Si3C2Sn (Cm)

Si3C2Sn was modelled from Si3Ge2Sn (Cm; itself made from Si by substitution) by replacing Ge by C.

VASP relaxed the cell in r2SCAN, with PBE PAW potentials (C, Si, Sn_d), a 520 eV cutoff, Gaussian smearing of 0.1 eV. A copy was also relaxed with PBE (VASP) and the machine-learned potential PET-OMat-S.

Computing times, on virtual CPUs of a shared server
Method | k-points | One run
r2SCAN (VASP) | 7×4×7 | not given
r2SCAN (GPAW) | 7×4×7 | 6.8 min on 8 CPUs
PBE (VASP) | 7×4×7 | not given
rSCAN (GPAW) | 7×4×7 | 9.5 min on 6 CPUs
PET-OMat-S | n/a | under 1 s on 1 CPU
One run is the wall time to compute the 12-atom cell from scratch, at fixed geometry with those k-points, plus any analysis of its bands, orbitals and charges, which differs between methods.

An atom moved by 1.0 Å as the cell relaxed, so its bonds may not be those that it was built with. The cell's proportions changed by 33% as it relaxed. A machine-learned potential finds that this structure, once disturbed, distorts and gains at least 157 meV per atom. The density of states is a broadened average over interpolated bands, and can be 20% or more from the value at the Fermi level itself. The formation energy's elemental references include diamond-cubic C.

Method | Formation energy (eV/atom) | Volume per atom (Å³) | Density of states within 0.4 eV of E_F (states/eV per atom)
r2SCAN | 0.556 | 16.03 | 0.08
PBE | 0.547 | 16.25 | 0.13
PET-OMat-S | 0.550 | 16.17 | n/a

It has no band gap in r2SCAN. With 10×5×10 k-points in place of 7×4×7, r2SCAN gives a density of states within 0.4 eV of E_F of 0.12 states/eV per atom.

At 0 K, PET-OMat-S finds it unstable, with imaginary vibration at the zone centre (down to 580i cm⁻¹). In r2SCAN it is unstable against its elements.

The crystal is monoclinic (Cm). Its primitive cell in POSCAR format:
Si3C2Sn
1.0
0 3.5407 0
-1.8395 0 6.0414
8.9758 -1.7704 0.0471
Si C Sn
6 4 2
Direct
0.795 0.1277 0.59
0.0629 0.3963 0.1257
0.4796 0.301 0.9591
0.7831 0.6026 0.5663
0.1985 0.5771 0.3971
0.4009 0.9404 0.8017
0.4103 0.4883 0.8205
0.8526 0.4237 0.7053
0.4526 0.7279 0.9051
0.8457 0.9048 0.6915
0.19 0.9879 0.3801
0.0288 0.7722 0.0577